Relaxed structures from a DFT study of As on Y's site in YOF (R-3m)

They can include metastable forms and reference structures, such as a clean host or a free molecule. Learned potentials proposed many of the starting structures, and made any amorphous part.

A periodic cell (AsF44O44Y43, charge -1, atomic moments summing to 0.6 μB), relaxed in r2SCAN:
132
Lattice="-1.8981 -1.0959 12.5995 -11.3886 2.1917 -6.2998 3.7962 -10.9587 -6.2998" pbc="T T T"
O -7.603 -8.748 -10.238
O -5.582 -7.672 -8.649
O -7.6 -4.365 -8.623
As -7.626 -8.267 -8.449
Y -3.801 -8.817 -8.019
Y -5.72 -5.495 -8.032
F -1.897 -9.885 -6.972
F -3.798 -6.579 -6.978
F -9.472 -3.301 -6.968
F -7.588 -6.271 -6.794
F -0.018 -8.773 -5.611
F -3.757 -8.736 -5.581
F -9.581 -5.468 -5.573
F -5.606 -5.462 -5.562
F -1.896 -5.488 -5.597
F -7.563 -2.214 -5.62
F -9.535 1.113 -5.582
F -7.598 -8.748 -5.445
Y -5.727 -9.855 -4.601
Y 1.824 -9.848 -4.61
Y -5.685 -3.311 -4.556
Y -7.577 -0.025 -4.573
Y -1.922 -9.876 -4.549
Y -7.592 -6.609 -4.548
Y -3.78 -6.574 -4.547
Y -0.004 -6.576 -4.543
Y -9.488 -3.309 -4.543
O -5.664 -7.66 -3.984
O -1.878 -7.682 -3.977
O 1.882 -7.692 -4.009
O -7.592 -4.397 -4.001
O -3.77 -4.38 -3.975
O -9.445 -1.125 -4.04
O -5.674 -1.119 -4.009
O -11.393 -0.241 -2.367
O -5.703 -9.87 -2.289
O -1.911 -9.884 -2.279
O 1.819 -9.893 -2.33
O -7.594 -6.588 -2.268
O -3.775 -6.581 -2.269
O 0.021 -6.586 -2.263
O -9.493 -3.306 -2.275
O -5.687 -3.303 -2.281
O -1.885 -3.292 -2.273
O -7.56 -0.026 -2.322
O -3.791 -0.011 -2.284
Y -9.5 -7.675 -1.734
Y -5.684 -7.68 -1.739
Y -1.881 -7.69 -1.715
Y 1.925 -7.679 -1.717
Y -7.597 -4.389 -1.73
Y -3.784 -4.393 -1.719
Y 0.005 -4.395 -1.711
Y -9.509 -1.078 -1.726
Y -5.692 -1.111 -1.736
Y -1.885 -1.104 -1.733
F -7.581 -8.774 -0.685
F -3.797 -8.777 -0.677
F 0.005 -8.792 -0.692
F -9.502 -5.505 -0.672
F -5.697 -5.493 -0.685
F -1.89 -5.49 -0.667
F -7.586 -2.201 -0.68
F -3.781 -2.196 -0.676
F 0.003 -2.208 -0.681
F -9.322 0.995 -0.618
F -0.045 -10.934 0.719
F -9.497 -7.729 0.695
F -5.689 -7.677 0.687
F -1.899 -7.685 0.696
F -7.606 -4.395 0.679
F -3.82 -4.405 0.68
F 0.001 -4.403 0.707
F -9.508 -1.143 0.714
F -5.707 -1.108 0.685
F -1.862 -1.076 0.71
Y -7.527 -8.753 1.7
Y -3.794 -8.785 1.746
Y -9.498 -5.496 1.734
Y -5.701 -5.48 1.735
Y -11.393 -2.208 1.745
Y -7.611 -2.196 1.73
Y -3.816 -2.206 1.728
Y -0.013 -8.766 1.755
Y -1.916 -5.487 1.758
Y 0 -2.267 1.783
O -5.671 -9.886 2.265
O -1.916 -9.871 2.311
O 1.865 -9.851 2.318
O -7.591 -6.578 2.275
O -3.809 -6.591 2.298
O -0.026 -6.572 2.322
O -9.494 -3.304 2.294
O -5.721 -3.304 2.282
O -1.949 -3.309 2.258
O -11.395 -0.032 2.308
O -7.608 -0.007 2.289
O -3.82 -0.012 2.278
O -3.803 -8.777 4.02
O -0.022 -8.768 4.03
O -5.712 -5.493 4.007
O -1.921 -5.489 4.026
O -11.388 -2.21 4.025
O -7.601 -2.197 4.011
O -3.836 -2.218 3.978
Y -1.917 -9.869 4.567
Y -3.814 -6.583 4.576
Y -0.016 -6.565 4.582
Y -9.49 -3.3 4.569
Y -5.705 -3.307 4.563
Y -1.889 -3.272 4.577
Y -3.806 -0.057 4.588
Y -11.397 -0.008 4.567
Y -7.605 -0.007 4.562
F -0.019 -10.961 5.616
F -1.914 -7.681 5.634
F -7.599 -4.409 5.606
F -3.819 -4.396 5.629
F -9.507 -1.096 5.622
F -5.698 -1.125 5.621
F -0.008 -4.439 5.669
F -2.08 -1.201 5.688
F -0.009 -6.608 7.01
F -5.697 -3.308 6.988
F -1.894 -3.34 7.021
F -7.577 -0.018 6.976
Y -3.786 -4.385 8.045
Y -5.689 -1.108 8.042
Y -1.876 -1.086 8.005
O -1.902 -5.501 8.621
O -3.792 -2.198 8.596
O -1.898 -1.098 10.319

A periodic cell (AsF44O44Y43, charge +1, atomic moments summing to 0.8 μB), relaxed in r2SCAN:
132
Lattice="-1.8981 -1.0959 12.5995 -11.3886 2.1917 -6.2998 3.7962 -10.9587 -6.2998" pbc="T T T"
O -7.585 -8.771 -10.338
O -5.956 -7.846 -8.614
O -7.583 -4.373 -8.636
As -7.584 -8.777 -8.53
Y -3.79 -8.83 -8
Y -5.735 -5.472 -8
F -3.906 -6.65 -7.108
F -1.909 -9.886 -6.994
F -9.451 -3.313 -6.987
F -7.581 -6.371 -6.903
F -1.942 -5.514 -5.656
F 0.001 -8.785 -5.639
F -3.726 -8.721 -5.592
F -9.543 -5.465 -5.585
F -5.613 -5.469 -5.593
F -7.608 -2.174 -5.589
F -9.5 1.097 -5.619
F -7.579 -8.769 -5.508
Y 1.857 -9.843 -4.679
Y -5.706 -9.849 -4.595
Y -7.575 -6.609 -4.59
Y -3.775 -6.578 -4.551
Y 0.007 -6.587 -4.561
Y -5.676 -3.302 -4.557
Y -7.578 -0.014 -4.57
Y -1.897 -9.87 -4.548
Y -9.47 -3.305 -4.541
O -5.657 -7.664 -4.006
O -1.857 -7.68 -3.992
O 1.899 -7.729 -3.991
O -7.578 -4.395 -4.011
O -3.77 -4.381 -3.989
O -9.532 -1.084 -3.965
O -5.676 -1.106 -4.017
O 2.175 -10.023 -2.318
O -5.682 -9.862 -2.294
O -1.88 -9.892 -2.281
O -7.57 -6.587 -2.287
O -3.756 -6.583 -2.292
O 0.043 -6.592 -2.278
O -9.458 -3.282 -2.268
O -5.674 -3.299 -2.286
O -1.87 -3.29 -2.295
O -7.551 -0.028 -2.331
O -3.777 -0.004 -2.298
O -11.373 0.313 -2.313
Y -9.477 -7.665 -1.767
Y -5.66 -7.67 -1.757
Y 0.012 -4.412 -1.753
Y -1.877 -1.101 -1.776
Y -1.863 -7.688 -1.732
Y 1.96 -7.66 -1.703
Y -7.57 -4.401 -1.738
Y -3.768 -4.392 -1.731
Y -9.428 -1.078 -1.696
Y -5.658 -1.115 -1.743
F 0.122 -8.838 -0.794
F -7.574 -8.776 -0.694
F -3.773 -8.771 -0.679
F -9.485 -5.493 -0.689
F -5.659 -5.482 -0.675
F -1.877 -5.488 -0.677
F -7.56 -2.18 -0.677
F -3.766 -2.197 -0.687
F 0.018 -2.205 -0.696
F -9.285 0.977 -0.601
F -0.033 -10.911 0.704
F -9.476 -7.699 0.673
F -5.683 -7.678 0.673
F -1.838 -7.695 0.667
F -7.586 -4.425 0.697
F -3.756 -4.371 0.718
F 0.023 -4.395 0.67
F -9.498 -1.18 0.696
F -5.641 -1.092 0.709
F -1.865 -1.093 0.674
Y -7.529 -8.748 1.622
Y 0.017 -2.26 1.625
Y -3.784 -8.779 1.739
Y 0.009 -8.767 1.745
Y -9.475 -5.489 1.723
Y -5.681 -5.483 1.743
Y -11.379 -2.207 1.736
Y -7.588 -2.196 1.735
Y -3.785 -2.198 1.728
Y -1.887 -5.489 1.751
O -1.907 -9.861 2.295
O 1.894 -9.854 2.293
O -5.727 -9.837 2.326
O -7.571 -6.643 2.327
O -3.784 -6.593 2.284
O 0.001 -6.555 2.316
O -9.476 -3.31 2.291
O -5.688 -3.301 2.278
O -1.827 -3.275 2.331
O -11.373 -0.029 2.286
O -7.586 -0.004 2.276
O -3.737 0.029 2.328
O -3.803 -8.787 4.018
O -0.001 -8.759 4.005
O -5.707 -5.486 4.017
O -1.917 -5.475 4.023
O -11.386 -2.211 3.996
O -7.587 -2.193 4.009
O -3.818 -2.213 3.966
Y -1.901 -9.86 4.547
Y -11.37 -0.008 4.53
Y -3.804 -6.591 4.562
Y 0.005 -6.565 4.566
Y -9.486 -3.284 4.557
Y -5.706 -3.303 4.56
Y -1.938 -3.269 4.599
Y -3.782 -0.06 4.599
Y -7.59 0.001 4.556
F 0.005 -4.269 5.496
F 0.011 -10.96 5.599
F -1.892 -7.674 5.619
F -7.622 -4.405 5.607
F -3.787 -4.369 5.605
F -9.495 -1.1 5.61
F -5.67 -1.109 5.612
F -2.075 -1.215 5.691
F 0.019 -6.559 6.969
F -1.867 -3.362 7.005
F -5.697 -3.308 6.97
F -7.61 -0.001 6.995
Y -3.786 -4.389 8.029
Y -5.681 -1.101 8.027
Y -1.858 -1.084 8
O -1.904 -5.52 8.582
O -3.781 -2.196 8.565
O -1.878 -1.098 10.303

A periodic cell (AsF22O22Y21), relaxed in r2SCAN:
66
Lattice="7.5924 -6.5752 0 -7.5924 -2.1917 6.2998 -1.8981 -7.6711 -6.2998" pbc="T T T"
F -0.055 -8.749 -5.604
Y 3.753 -13.133 -4.613
Y -1.898 -9.922 -4.604
Y 1.904 -9.853 -4.562
O 3.787 -10.998 -4.007
O 0.004 -10.944 -3.984
O 1.891 -7.657 -4.013
O -1.899 -7.67 -3.936
O 0.023 -13.142 -2.27
O -5.714 -9.873 -2.326
O 1.939 -9.866 -2.312
O 5.684 -9.857 -2.321
O -1.893 -9.745 -2.328
O -0.105 -6.655 -2.329
O -3.675 -6.642 -2.324
As -1.893 -7.678 -2.093
Y 5.685 -7.667 -1.752
Y 3.835 -10.979 -1.722
Y -3.809 -10.93 -1.73
Y 0.027 -10.924 -1.717
Y -5.656 -7.689 -1.725
Y 1.885 -7.694 -1.726
Y -0.04 -4.407 -1.723
F 1.955 -12.065 -0.732
F -5.716 -12.026 -0.678
F -1.904 -12.009 -0.727
F -7.568 -8.768 -0.693
F 3.81 -8.772 -0.681
F 1.844 -5.505 -0.736
F -0.028 -2.211 -0.692
F -3.959 -8.867 -0.607
F 0.17 -8.863 -0.6
F -1.893 -5.297 -0.601
F -1.888 -14.278 0.677
F -3.788 -11.019 0.717
F 0 -11.042 0.691
F -5.73 -7.627 0.7
F 1.95 -7.623 0.713
F 5.731 -7.65 0.698
F -3.84 -4.364 0.72
F 0.058 -4.371 0.714
F 3.765 -4.386 0.673
F -1.903 -7.66 0.852
Y -1.9 -12.063 1.731
Y -3.767 -8.752 1.715
Y 3.788 -8.77 1.731
Y -7.541 -8.745 1.692
Y -0.026 -8.742 1.712
Y -5.711 -5.466 1.75
Y -1.913 -5.506 1.725
Y 1.905 -5.477 1.763
O -1.892 -9.889 2.289
O 1.871 -9.848 2.289
O -7.601 -6.607 2.321
O -3.833 -6.561 2.309
O 3.822 -6.555 2.312
O 0.023 -6.55 2.311
O -1.884 -3.286 2.295
O -3.8 -8.771 4.01
O -0.018 -8.747 4.021
O -5.725 -5.469 4.017
O -1.917 -5.472 4.02
Y -5.718 -3.281 4.548
Y -3.821 -6.57 4.554
Y -0.002 -6.552 4.556
F -1.919 -7.658 5.622

A periodic cell (AsF22O22Y21, charge +2), relaxed in HSE06:
66
Lattice="7.5924 -6.5752 0 -7.5924 -2.1917 6.2998 -1.8981 -7.6711 -6.2998" pbc="T T T"
F -0.024 -8.795 -5.608
Y 3.699 -13.106 -4.754
Y 1.878 -9.851 -4.515
O -1.918 -7.627 -4.169
O 2.014 -14.159 -3.899
O 3.776 -11.111 -3.931
O -0.069 -10.906 -3.867
O 1.819 -7.614 -3.949
O 5.689 -9.815 -2.351
As -1.897 -7.666 -2.433
O 1.985 -9.868 -2.317
O 0.036 -13.172 -2.227
O -1.891 -9.338 -2.225
O -0.438 -6.854 -2.194
O -3.341 -6.838 -2.156
Y 5.696 -7.64 -1.789
Y -3.906 -10.978 -1.692
Y 0.137 -10.964 -1.653
Y 3.89 -10.922 -1.689
Y -5.675 -7.755 -1.687
Y 1.948 -7.742 -1.685
Y -0.058 -4.348 -1.692
F 2.09 -12.114 -0.862
F -1.919 -11.814 -0.898
F 1.727 -5.58 -0.927
F -5.711 -12.021 -0.683
F -7.551 -8.794 -0.686
F 3.8 -8.806 -0.691
F -0.045 -2.209 -0.694
F -4.062 -8.978 -0.542
F 0.301 -8.949 -0.52
F -1.874 -5.161 -0.546
F -1.885 -14.148 0.593
F 0.024 -11.233 0.679
F 5.677 -7.675 0.666
F -5.751 -7.576 0.685
F 0.152 -4.358 0.71
F 3.658 -4.383 0.664
F -3.808 -11.109 0.817
F -1.912 -7.639 0.777
F 2.046 -7.532 0.754
F -3.843 -4.35 0.792
Y -7.503 -8.724 1.575
Y 0.003 -2.286 1.602
Y -3.749 -8.757 1.728
Y -0.033 -8.703 1.723
Y -1.928 -5.515 1.744
Y -1.895 -12.076 1.755
Y 3.794 -8.764 1.751
Y -5.706 -5.471 1.799
Y 1.906 -5.464 1.853
O -1.863 -9.879 2.255
O 1.841 -9.834 2.272
O -3.838 -6.588 2.315
O 0.012 -6.526 2.312
O -7.602 -6.721 2.413
O -1.801 -3.256 2.365
O -3.851 -2.213 3.947
O -3.784 -8.802 4.008
O -0.027 -8.714 4.027
O -1.959 -5.486 4.021
O -5.74 -5.445 4.018
Y -3.857 -6.586 4.527
Y -0.031 -6.524 4.531
Y -5.74 -3.274 4.513
F -1.952 -7.637 5.619

A periodic cell (AsF22O22Y21, charge +1, net moment 1 μB), relaxed in HSE06:
66
Lattice="7.5924 -6.5752 0 -7.5924 -2.1917 6.2998 -1.8981 -7.6711 -6.2998" pbc="T T T"
F -0.041 -8.773 -5.613
Y 3.736 -13.126 -4.673
Y -1.896 -9.927 -4.655
Y 1.893 -9.853 -4.54
O 3.774 -11.052 -3.973
O -1.907 -7.651 -4.046
O 1.858 -7.633 -3.984
O 1.962 -14.19 -3.947
O -0.034 -10.925 -3.927
O 0.03 -13.151 -2.252
O 1.961 -9.866 -2.321
O 5.685 -9.838 -2.342
O -1.886 -9.522 -2.326
As -1.892 -7.676 -2.251
O -0.274 -6.772 -2.319
O -3.509 -6.746 -2.307
Y 5.688 -7.652 -1.776
Y 3.868 -10.956 -1.716
Y -3.858 -10.943 -1.721
Y 0.081 -10.933 -1.696
Y -5.664 -7.722 -1.713
Y 1.91 -7.72 -1.715
Y -0.054 -4.382 -1.714
F 2.029 -12.085 -0.809
F -1.915 -11.901 -0.825
F 1.778 -5.546 -0.837
F -5.706 -12.014 -0.688
F -7.559 -8.78 -0.692
F 3.802 -8.796 -0.695
F -0.041 -2.214 -0.701
F -4.003 -8.917 -0.583
F 0.233 -8.906 -0.563
F -1.885 -5.242 -0.586
F -1.883 -14.204 0.633
F 0.014 -11.139 0.685
F 5.701 -7.664 0.68
F -5.742 -7.599 0.691
F 1.996 -7.579 0.733
F 0.096 -4.363 0.715
F 3.702 -4.381 0.666
F -3.797 -11.06 0.77
F -1.907 -7.649 0.836
F -3.837 -4.358 0.759
Y -7.531 -8.739 1.634
Y -1.897 -12.068 1.744
Y -3.759 -8.753 1.725
Y 3.789 -8.766 1.741
Y -0.03 -8.722 1.721
Y -1.919 -5.509 1.738
Y -5.709 -5.472 1.779
Y 1.903 -5.469 1.808
O -1.876 -9.886 2.274
O 1.857 -9.841 2.281
O -3.836 -6.574 2.315
O 0.018 -6.538 2.315
O -1.84 -3.269 2.332
O -7.598 -6.663 2.369
O -3.794 -8.787 4.006
O -0.024 -8.731 4.02
O -5.732 -5.457 4.016
O -1.936 -5.476 4.016
O -3.833 -2.204 3.955
Y -3.836 -6.578 4.537
Y -0.015 -6.537 4.538
Y -5.73 -3.277 4.523
F -1.932 -7.647 5.629

A periodic cell (AsF22O22Y21), relaxed in HSE06:
66
Lattice="7.5924 -6.5752 0 -7.5924 -2.1917 6.2998 -1.8981 -7.6711 -6.2998" pbc="T T T"
F -0.065 -8.728 -5.589
Y 3.776 -13.121 -4.634
Y -1.89 -9.968 -4.535
Y 1.905 -9.828 -4.549
O 0.085 -10.957 -4.004
O 3.773 -10.985 -4.016
O 1.838 -7.603 -3.957
O 1.985 -14.186 -3.921
O -1.898 -7.742 -3.905
O -1.886 -10.122 -2.367
O 0.019 -13.156 -2.267
O -5.722 -9.863 -2.324
O 1.95 -9.828 -2.311
O 5.673 -9.814 -2.33
O -0.298 -6.553 -2.32
O -3.48 -6.543 -2.32
As -1.894 -7.504 -2.104
Y 5.694 -7.638 -1.756
Y -3.795 -10.958 -1.743
Y 0.02 -10.945 -1.73
Y 3.836 -10.907 -1.724
Y -5.659 -7.701 -1.706
Y 1.895 -7.685 -1.715
Y -0.051 -4.325 -1.721
F 2.018 -12.104 -0.801
F 1.793 -5.511 -0.82
F -5.729 -12.037 -0.659
F -7.555 -8.754 -0.689
F 3.806 -8.739 -0.684
F -0.035 -2.201 -0.702
F -1.932 -12.128 -0.62
F -3.98 -8.852 -0.614
F 0.208 -8.836 -0.599
F -1.892 -5.205 -0.555
F 3.769 -4.436 0.644
F -1.885 -14.34 0.725
F 0.018 -11.044 0.67
F -5.751 -7.608 0.716
F 1.994 -7.568 0.731
F 5.731 -7.632 0.708
F 0.098 -4.366 0.741
F -3.898 -4.342 0.714
F -3.809 -10.971 0.755
F -1.915 -7.64 0.876
Y -1.905 -12.041 1.736
Y -7.567 -8.722 1.681
Y -3.772 -8.737 1.727
Y -0.027 -8.72 1.718
Y -1.923 -5.495 1.738
Y 3.791 -8.76 1.753
Y 1.926 -5.469 1.796
Y -5.716 -5.442 1.764
O -1.881 -9.868 2.287
O 1.86 -9.82 2.297
O -7.605 -6.58 2.33
O -3.847 -6.55 2.309
O 0.025 -6.54 2.316
O -1.944 -3.298 2.264
O -3.793 -8.761 4.003
O -0.014 -8.734 4.017
O -1.927 -5.485 4.008
O -5.721 -5.439 4.008
Y -3.832 -6.559 4.542
Y -0.007 -6.545 4.543
Y -5.715 -3.265 4.546
F -1.905 -7.648 5.615

A periodic cell (AsF22O22Y21, charge -1, net moment 1 μB), relaxed in HSE06:
66
Lattice="7.5924 -6.5752 0 -7.5924 -2.1917 6.2998 -1.8981 -7.6711 -6.2998" pbc="T T T"
F -0.079 -8.728 -5.57
Y 3.737 -13.127 -4.613
Y 1.925 -9.852 -4.561
Y -1.893 -9.94 -4.497
O 3.801 -10.984 -4.014
O 0.084 -10.95 -4.006
O 1.929 -7.673 -4.044
O -1.896 -7.643 -3.905
O -1.896 -10.128 -2.364
O 0.012 -13.158 -2.284
O 1.967 -9.855 -2.314
O 5.682 -9.822 -2.325
O -3.853 -6.592 -2.336
O 0.12 -6.569 -2.348
As -1.919 -7.151 -2.136
Y 5.697 -7.657 -1.755
Y 3.831 -10.952 -1.741
Y -3.789 -10.936 -1.734
Y 0.009 -10.934 -1.73
Y -5.691 -7.708 -1.732
Y 1.913 -7.696 -1.735
Y -0.036 -4.377 -1.74
F 1.916 -12.06 -0.709
F -5.754 -12.039 -0.662
F -7.576 -8.771 -0.686
F 3.837 -8.751 -0.663
F 1.895 -5.453 -0.689
F -0.021 -2.204 -0.703
F -1.888 -12.14 -0.627
F -3.984 -8.865 -0.609
F 0.183 -8.864 -0.617
F -1.893 -5.152 -0.488
F -1.888 -14.335 0.709
F -3.767 -11.018 0.696
F -0.015 -11.008 0.707
F -5.736 -7.616 0.712
F 1.932 -7.617 0.703
F 5.761 -7.63 0.726
F -3.91 -4.358 0.716
F 3.811 -4.393 0.673
F 0.087 -4.35 0.761
F -1.908 -7.631 0.859
Y -1.899 -12.065 1.74
Y 3.769 -8.777 1.744
Y -7.515 -8.732 1.715
Y -3.763 -8.745 1.705
Y -0.034 -8.733 1.697
Y -5.721 -5.45 1.745
Y -1.918 -5.486 1.761
Y 1.905 -5.467 1.767
O -1.896 -9.87 2.288
O 1.848 -9.839 2.3
O -7.605 -6.573 2.307
O -3.838 -6.552 2.315
O 3.803 -6.575 2.293
O 0.013 -6.548 2.32
O -1.955 -3.292 2.271
O -3.79 -8.76 4.001
O -0.021 -8.743 4.011
O -5.726 -5.462 4.004
O -1.921 -5.48 4.029
O -3.838 -2.209 3.976
Y -3.828 -6.569 4.55
Y -5.729 -3.278 4.549
Y -0.001 -6.553 4.559
F -1.915 -7.664 5.612

A periodic cell (AsF22O22Y21, charge -2), relaxed in HSE06:
66
Lattice="7.5924 -6.5752 0 -7.5924 -2.1917 6.2998 -1.8981 -7.6711 -6.2998" pbc="T T T"
F -0.058 -8.746 -5.583
Y 3.768 -13.128 -4.577
Y 1.927 -9.856 -4.565
Y -1.889 -9.932 -4.482
O 1.945 -7.691 -4.061
O 0.094 -10.955 -4.004
O 3.791 -10.958 -4.046
O -1.892 -7.692 -3.957
O -1.891 -10.186 -2.362
O 0.006 -13.166 -2.283
O 1.982 -9.873 -2.319
O 5.683 -9.774 -2.33
O -3.973 -6.584 -2.339
O 0.244 -6.555 -2.348
As -1.907 -6.875 -2.237
Y 3.874 -10.992 -1.781
Y -0.08 -4.41 -1.774
Y -3.786 -10.933 -1.728
Y 0.025 -10.937 -1.729
Y -5.707 -7.72 -1.728
Y 1.937 -7.72 -1.735
Y 5.697 -7.65 -1.749
F -5.752 -12.054 -0.666
F 1.884 -12.058 -0.674
F -7.592 -8.783 -0.681
F 3.841 -8.759 -0.657
F 1.925 -5.447 -0.655
F -0.023 -2.207 -0.7
F -1.882 -12.155 -0.619
F -3.999 -8.878 -0.607
F 0.201 -8.881 -0.616
F -1.895 -5.081 -0.418
F -1.886 -14.325 0.695
F -3.756 -11.019 0.679
F -0.031 -10.992 0.712
F -5.739 -7.629 0.718
F 1.92 -7.629 0.702
F 5.743 -7.641 0.719
F -3.927 -4.359 0.726
F 3.825 -4.399 0.682
F 0.101 -4.354 0.776
F -1.91 -7.623 0.881
Y -1.899 -12.082 1.745
Y 3.765 -8.783 1.742
Y -7.544 -8.73 1.747
Y -3.769 -8.748 1.698
Y -0.044 -8.736 1.69
Y -5.722 -5.45 1.742
Y -1.916 -5.489 1.782
Y 1.912 -5.468 1.763
O -1.902 -9.863 2.281
O 1.836 -9.84 2.304
O -3.84 -6.553 2.323
O 0.015 -6.551 2.326
O 3.787 -6.601 2.277
O -7.587 -6.545 2.279
O -1.962 -3.294 2.277
O -3.784 -8.759 4.001
O -0.022 -8.745 4.011
O -5.732 -5.469 4.007
O -1.924 -5.485 4.041
O -3.85 -2.226 3.979
Y -3.844 -6.576 4.56
Y -0.002 -6.556 4.565
Y -5.739 -3.294 4.553
F -1.911 -7.665 5.616

A periodic cell (AsF22O22Y21, charge +2), relaxed in DD-RSH-CAM:
66
Lattice="7.5924 -6.5752 0 -7.5924 -2.1917 6.2998 -1.8981 -7.6711 -6.2998" pbc="T T T"
F -0.024 -8.798 -5.605
Y 3.695 -13.107 -4.759
Y 1.882 -9.849 -4.52
O -1.919 -7.621 -4.182
O 2.013 -14.16 -3.894
O 3.777 -11.113 -3.929
O -0.061 -10.908 -3.863
O 1.82 -7.616 -3.946
As -1.898 -7.662 -2.467
O 5.688 -9.819 -2.352
O 1.985 -9.867 -2.324
O 0.037 -13.174 -2.227
O -1.893 -9.313 -2.246
O -0.458 -6.86 -2.205
O -3.322 -6.846 -2.165
Y 5.695 -7.647 -1.784
Y -3.91 -10.981 -1.693
Y 0.143 -10.966 -1.651
Y 3.889 -10.92 -1.689
Y -5.675 -7.757 -1.686
Y 1.953 -7.746 -1.684
Y -0.058 -4.346 -1.69
F 1.718 -5.587 -0.957
F 2.096 -12.118 -0.882
F -1.919 -11.799 -0.921
F -5.707 -12.018 -0.686
F -7.541 -8.795 -0.683
F 3.794 -8.812 -0.693
F -0.045 -2.213 -0.693
F -4.084 -8.992 -0.531
F 0.323 -8.963 -0.506
F -1.875 -5.135 -0.532
F -1.883 -14.138 0.585
F 0.025 -11.251 0.672
F 5.674 -7.676 0.665
F -5.758 -7.57 0.683
F 0.165 -4.352 0.708
F 3.66 -4.389 0.666
F -3.803 -11.115 0.823
F -1.914 -7.637 0.841
F 2.05 -7.525 0.755
F -3.85 -4.351 0.799
Y -7.499 -8.723 1.571
Y 0.004 -2.288 1.598
Y -3.75 -8.761 1.734
Y 3.79 -8.765 1.745
Y -0.029 -8.699 1.73
Y -1.895 -12.077 1.757
Y -5.712 -5.47 1.802
Y -1.933 -5.51 1.75
Y 1.909 -5.465 1.857
O -1.858 -9.882 2.261
O 1.838 -9.834 2.278
O -3.848 -6.588 2.324
O 0.014 -6.517 2.32
O -7.603 -6.72 2.418
O -1.803 -3.256 2.365
O -3.851 -2.213 3.941
O -3.779 -8.803 4.008
O -0.03 -8.711 4.031
O -1.963 -5.49 4.021
O -5.742 -5.44 4.017
Y -3.861 -6.586 4.53
Y -0.03 -6.522 4.535
Y -5.739 -3.27 4.517
F -1.954 -7.638 5.62

A periodic cell (AsF22O22Y21, charge +1, net moment 1 μB), relaxed in DD-RSH-CAM:
66
Lattice="7.5924 -6.5752 0 -7.5924 -2.1917 6.2998 -1.8981 -7.6711 -6.2998" pbc="T T T"
F -0.041 -8.776 -5.613
Y 3.737 -13.129 -4.679
Y -1.895 -9.926 -4.66
Y 1.898 -9.853 -4.544
O -1.907 -7.647 -4.052
O 3.775 -11.055 -3.972
O 1.858 -7.634 -3.981
O 1.963 -14.19 -3.943
O -0.029 -10.926 -3.923
O 0.033 -13.152 -2.252
O 1.961 -9.865 -2.328
O 5.684 -9.842 -2.346
O -1.885 -9.492 -2.349
As -1.892 -7.675 -2.28
O -3.486 -6.758 -2.327
O -0.297 -6.786 -2.339
Y 5.687 -7.659 -1.775
Y 3.867 -10.954 -1.718
Y -3.863 -10.945 -1.721
Y 0.087 -10.934 -1.695
Y -5.663 -7.725 -1.712
Y 1.913 -7.726 -1.716
Y -0.057 -4.38 -1.712
F 1.763 -5.555 -0.863
F 2.041 -12.091 -0.829
F -1.916 -11.881 -0.847
F -5.702 -12.011 -0.692
F -7.552 -8.782 -0.691
F 3.797 -8.8 -0.699
F -0.042 -2.216 -0.701
F -4.032 -8.936 -0.568
F -1.887 -5.208 -0.571
F 0.262 -8.924 -0.546
F -1.881 -14.194 0.625
F 0.016 -11.156 0.679
F 5.698 -7.666 0.679
F -5.751 -7.594 0.692
F 2.001 -7.572 0.737
F 0.107 -4.356 0.716
F 3.702 -4.387 0.665
F -3.793 -11.068 0.777
F -3.845 -4.357 0.767
F -1.908 -7.646 0.906
Y -7.53 -8.74 1.628
Y -1.897 -12.069 1.744
Y -3.761 -8.756 1.731
Y 3.785 -8.766 1.736
Y -0.026 -8.719 1.73
Y -1.923 -5.503 1.746
Y -5.714 -5.47 1.782
Y 1.907 -5.468 1.813
O -1.872 -9.891 2.278
O 1.854 -9.841 2.287
O -3.846 -6.572 2.324
O 0.023 -6.53 2.321
O -1.841 -3.268 2.336
O -7.598 -6.664 2.376
O -3.834 -2.203 3.948
O -3.79 -8.787 4.007
O -0.027 -8.728 4.024
O -5.736 -5.454 4.017
O -1.94 -5.479 4.017
Y -3.841 -6.576 4.54
Y -0.013 -6.533 4.541
Y -5.729 -3.275 4.526
F -1.934 -7.648 5.629

A periodic cell (AsF22O22Y21), relaxed in DD-RSH-CAM:
66
Lattice="7.5924 -6.5752 0 -7.5924 -2.1917 6.2998 -1.8981 -7.6711 -6.2998" pbc="T T T"
F -0.055 -8.726 -5.594
Y 3.774 -13.119 -4.645
Y 1.909 -9.822 -4.551
Y -1.885 -9.983 -4.525
O 0.109 -10.959 -4.008
O 3.768 -10.983 -4.03
O 1.996 -14.178 -3.894
O -1.898 -7.758 -3.91
O 1.83 -7.59 -3.938
O -1.882 -10.209 -2.381
O 0.012 -13.16 -2.261
O -5.731 -9.872 -2.325
O 1.962 -9.824 -2.316
O 5.671 -9.806 -2.336
O -3.406 -6.508 -2.339
O -0.368 -6.519 -2.337
As -1.893 -7.478 -2.134
Y 5.702 -7.637 -1.753
Y -3.796 -10.969 -1.745
Y 0.03 -10.951 -1.734
Y 3.845 -10.9 -1.726
Y -5.682 -7.718 -1.692
Y 1.921 -7.695 -1.705
Y -0.06 -4.315 -1.719
F 1.773 -5.527 -0.864
F 2.04 -12.124 -0.839
F -5.724 -12.045 -0.656
F -7.552 -8.754 -0.685
F 3.802 -8.738 -0.689
F -0.038 -2.203 -0.698
F -1.952 -12.159 -0.591
F -4.011 -8.856 -0.607
F 0.247 -8.834 -0.584
F -1.892 -5.153 -0.526
F 0.024 -11.057 0.65
F 3.76 -4.466 0.628
F -1.881 -14.362 0.734
F -5.763 -7.6 0.718
F 5.715 -7.629 0.703
F 2.016 -7.547 0.74
F 0.12 -4.365 0.745
F -3.922 -4.337 0.712
F -3.813 -10.956 0.767
F -1.917 -7.633 0.907
Y -1.906 -12.038 1.731
Y -7.569 -8.715 1.678
Y -3.769 -8.733 1.728
Y -0.026 -8.715 1.723
Y -1.926 -5.493 1.742
Y 3.788 -8.76 1.754
Y 1.929 -5.464 1.806
Y -5.72 -5.438 1.764
O -1.874 -9.867 2.285
O 1.851 -9.819 2.299
O -7.603 -6.571 2.33
O -3.855 -6.548 2.311
O 0.027 -6.537 2.321
O -1.957 -3.3 2.257
O -3.78 -8.764 4.002
O -0.014 -8.731 4.023
O -1.936 -5.488 4.007
O -5.724 -5.433 4.007
Y -3.838 -6.561 4.541
Y -0.017 -6.542 4.546
Y -5.718 -3.266 4.55
F -1.9 -7.646 5.616
